Computed properties of RuIr3GeSi3 (R3)

This crystal was derived from RuCo3GeSi3 (R3; itself made from CoSi by substitution) by replacing Co by Ir.

Structure relaxed by PBEsol in the program Quantum ESPRESSO. Relaxed separately: the machine-learned potential MACE-MPA-0 and r2SCAN (VASP).

Computing times, on virtual CPUs of a shared Intel Xeon server
Method | k-points | One run
PBEsol (Quantum ESPRESSO) | 9×9×9 | 2 min on 6 CPUs
r2SCAN (VASP) | 9×9×9 | not given
MACE-MPA-0 | n/a | under 1 s on 1 CPU
One run is the wall time to compute the 8-atom cell from scratch, at fixed geometry with those k-points, plus any analysis of its bands, orbitals and charges, which differs between methods.

The density of states is a broadened average over interpolated bands, and can be 20% or more from the value at the Fermi level itself.

Method | Formation energy (eV/atom) | Volume per atom (Å³) | Bulk modulus (GPa) | Density of states at E_F (states/eV per atom)
PBEsol | −0.511 | 13.34 | n/a | 0.55
MACE-MPA-0 | −0.504 | 13.45 | 297 | n/a
r2SCAN | −0.445 | 13.49 | n/a | 0.54

It has no band gap in PBEsol, and the states at the Fermi level are mainly Ir d and Ru d.

At 0 K, MACE-MPA-0 finds no imaginary vibration in a supercell of 64 atoms.

The crystal is trigonal (R3). Its primitive cell in fractional coordinates:
a, b, c = 4.743, 4.743, 4.743 Å; α, β, γ = 89.72°, 89.72°, 89.72°
Si 0.8447 0.1635 0.3353
Si 0.1635 0.3353 0.8447
Si 0.3353 0.8447 0.1635
Ir 0.1542 0.8461 0.6607
Ir 0.8461 0.6607 0.1542
Ir 0.6607 0.1542 0.8461
Ge 0.6543 0.6543 0.6543
Ru 0.3412 0.3412 0.3412